Be7HgSe6Te2 (Amm2)

Be7HgSe6Te2 was derived from Cd7HgSe6Te2 (Amm2; itself made from Cd4Se3Te by substitution) by replacing Cd by Be.

Method
PBEsol: plane-wave DFT, gave the structure
PET-OMAD-S: machine-learned potential, relaxed for itself
r2SCAN+D3(BJ): meta-GGA DFT, at the PBEsol geometry

Computing times, on virtual CPUs of a shared Intel Xeon (Granite Rapids) server
Method | k-points | One run
PBEsol | 7×3×3 | 3.4 min on 1 CPU
r2SCAN+D3(BJ) | 7×3×3 | 2 min on 1 CPU
PET-OMAD-S | n/a | under 1 s on 1 CPU
One run is the wall time to compute the 16-atom cell from scratch, at fixed geometry with those k-points, plus any analysis of its bands, orbitals and charges, which differs between methods.

Spin-orbit coupling is left out of the properties listed below, though the crystal holds Hg and Te.

Properties
Property | PBEsol | PET-OMAD-S | r2SCAN+D3(BJ)
Band gap (eV) | 1.79 | n/a | 2.26
Formation energy (eV/atom) | −0.578 | −0.586 | n/a
Volume per atom (Å³) | 19.36 | 19.38 | n/a
Bulk modulus (GPa) | n/a | 67 | n/a

In PBEsol the gap is direct; the valence edge is mainly Se p and Te p.

Stability
At 0 K, PET-OMAD-S finds no imaginary vibration in a supercell of 64 atoms.

Structure
Orthorhombic, Amm2 (No. 38), with a = 3.779 Å, b = 15.129 Å, c = 10.836 Å
Se 4e (1/2, 0.3644, 0.3984), 2a (0, 0, 0.5853), 4e (1/2, 0.1227, 0.3641), 2a (0, 0, 0.1251)
Be 4d (0, 0.1239, 0.0099), 4d (0, 0.1214, 0.4794), 4e (1/2, 0.2517, 0.2654), 2b (1/2, 0, 0.2431)
Te 4d (0, 0.2585, 0.1307)
Hg 2b (1/2, 0, 0.7509)

Hg has 4 Se at 2.60 to 2.61 Å.